Relaxed structures: CuGaSiO4

In CuGaSiO4 at 3 GPa, every Cu atom was replaced by Li, Na or Ag. Each began in the structure of CuGaSiO4, and the atoms and the lattice relaxed at 3 GPa within its symmetry.

LiGaSiO4 (I212121), at 3 GPa, relaxed in r2SCAN (VASP):
{"group": "I2_12_12_1", "cell": {"a": 6.41, "b": 6.692, "c": 6.728}, "sites": [["Ga", "4b", 0.25, 0.3526, 0], ["Li", "4c", 0, 0.25, 0.395], ["O", "8d", 0.0215, 0.4881, 0.5489], ["O", "8d", 0.2349, 0.2006, 0.2297], ["Si", "4a", 0.1217, 0, 0.75]]}

LiGaSiO4 (I212121), at 3 GPa, relaxed in PBEsol (VASP):
{"group": "I2_12_12_1", "cell": {"a": 6.406, "b": 6.721, "c": 6.732}, "sites": [["Ga", "4b", 0.25, 0.3493, 0], ["Li", "4c", 0, 0.25, 0.3969], ["O", "8d", 0.0224, 0.49, 0.5468], ["O", "8d", 0.2361, 0.2012, 0.2314], ["Si", "4a", 0.1197, 0, 0.75]]}

NaGaSiO4 (I212121), at 3 GPa, relaxed in r2SCAN (VASP):
{"group": "I2_12_12_1", "cell": {"a": 6.056, "b": 7.03, "c": 7.339}, "sites": [["Ga", "4c", 0, 0.25, 0.3213], ["Na", "4a", 0.1035, 0, 0.75], ["O", "8d", 0.026, 0.4569, 0.4747], ["O", "8d", 0.2441, 0.2822, 0.8164], ["Si", "4b", 0.25, 0.4138, 0]]}

NaGaSiO4 (I212121), at 3 GPa, relaxed in PBEsol (VASP):
{"group": "I2_12_12_1", "cell": {"a": 6.104, "b": 7.019, "c": 7.335}, "sites": [["Ga", "4c", 0, 0.25, 0.3196], ["Na", "4a", 0.1024, 0, 0.75], ["O", "8d", 0.0255, 0.4566, 0.474], ["O", "8d", 0.2441, 0.2819, 0.8154], ["Si", "4b", 0.25, 0.4149, 0]]}

AgGaSiO4 (I212121), at 3 GPa, relaxed in r2SCAN (VASP):
{"group": "I2_12_12_1", "cell": {"a": 6.273, "b": 7.189, "c": 7.397}, "sites": [["Ag", "4a", 0.1383, 0, 0.75], ["Ga", "4c", 0, 0.25, 0.3239], ["O", "8d", 0.0363, 0.4484, 0.4807], ["O", "8d", 0.2405, 0.2895, 0.1798], ["Si", "4b", 0.25, 0.4215, 0]]}

AgGaSiO4 (I212121), at 3 GPa, relaxed in PBEsol (VASP):
{"group": "I2_12_12_1", "cell": {"a": 6.339, "b": 7.137, "c": 7.341}, "sites": [["Ag", "4a", 0.1394, 0, 0.75], ["Ga", "4c", 0, 0.25, 0.3251], ["O", "8d", 0.0361, 0.4495, 0.4831], ["O", "8d", 0.2397, 0.2866, 0.1822], ["Si", "4b", 0.25, 0.4203, 0]]}
